Relaxed structures: Si3Ge3N8

The amount of Al in Si3Ge3N8 was varied, by putting it in place of one Ge atom (site 3 of 3) in cells of 56 and 28 atoms. In each cell the atoms and the lattice relaxed.

Al substituting for Ge (site 3 of 3) in Si3Ge3N8 (Pm), 8.33% Al, spin-polarized, relaxed in PBEsol:
56
Lattice="7.8816 -0.0212 0 3.9225 6.7646 5.9814 -3.9225 -6.7646 5.9814" pbc="T T T"
N 2.555 -0.274 0.747
N 3.887 -2.302 2.243
N 1.138 -2.168 2.243
Ge 5.579 -1.575 2.243
Si 2.558 -1.188 2.243
N 5.404 0.269 2.243
N 1.295 2.007 2.243
Ge 0.284 -2.731 3.741
N 6.462 -2.087 3.735
N 2.555 -0.274 3.739
Si 5.387 1.18 3.745
Ge 2.255 1.564 3.736
N 3.986 2.214 3.735
N 6.794 2.229 3.74
Ge 4.182 4.047 3.741
N -2.617 -4.743 5.233
Si 3.674 -4.035 5.235
N 3.893 -2.305 5.231
N 1.149 -2.177 5.233
Si 2.563 -1.194 5.233
N 5.402 0.265 5.24
N 1.305 2.021 5.235
Si 7.596 2.73 5.233
N 7.815 4.459 5.237
N 5.071 4.588 5.235
Ge 9.517 5.18 5.215
Si 6.486 5.571 5.235
Ge 5.595 -1.584 5.252
Si 1.465 -5.585 6.722
Ge -1.668 -5.201 6.731
N 0.064 -4.551 6.733
N 2.872 -4.535 6.727
Ge 0.259 -2.717 6.726
N 6.451 -2.117 6.727
N 2.549 -0.282 6.729
Si 5.388 1.176 6.749
Ge 2.253 1.548 6.729
N 3.977 2.216 6.718
N 6.792 2.244 6.728
Ge 4.206 4.033 6.726
N 10.384 4.678 6.733
Si 3.672 -4.02 8.224
N 3.873 -2.313 8.224
N 1.114 -2.157 8.224
Al 5.572 -1.575 8.224
Si 2.56 -1.215 8.224
N 5.409 0.28 8.224
N 1.311 2.033 8.224
Si 7.597 2.731 8.224
N 6.451 -2.117 9.722
N 2.549 -0.282 9.72
Si 5.388 1.176 9.7
Ge 2.253 1.548 9.72
N 3.977 2.216 9.731
N 6.792 2.244 9.721
N 5.402 0.265 11.209

Al substituting for Ge (site 3 of 3) in Si3Ge3N8 (Pm), 16.7% Al, spin-polarized, relaxed in PBEsol:
28
Lattice="0 0 5.9762 3.9342 6.7572 0 -3.9721 6.779 0" pbc="T T T"
N -1.087 2.25 0.743
N 2.503 4.682 0.749
N -1.407 6.498 0.748
Ge -1.709 8.333 0.748
N 0.021 8.996 0.737
Ge 0.217 10.833 0.741
Si 1.434 7.956 0.76
Si -0.286 2.751 2.241
N -0.086 4.466 2.241
Al 1.615 5.212 2.241
Si -1.408 5.565 2.241
N 1.441 7.066 2.241
N -2.665 8.789 2.241
N 1.084 11.374 2.241
N -1.087 2.25 3.739
N 2.503 4.682 3.733
N -1.407 6.498 3.735
Si 1.434 7.956 3.722
Ge -1.709 8.333 3.734
N 0.021 8.996 3.745
Ge 0.217 10.833 3.742
Si -0.281 2.741 5.229
N -0.057 4.476 5.229
Ge 1.662 5.197 5.229
Si -1.399 5.582 5.229
N 1.436 7.05 5.229
N -2.661 8.794 5.229
N 1.13 11.348 5.229
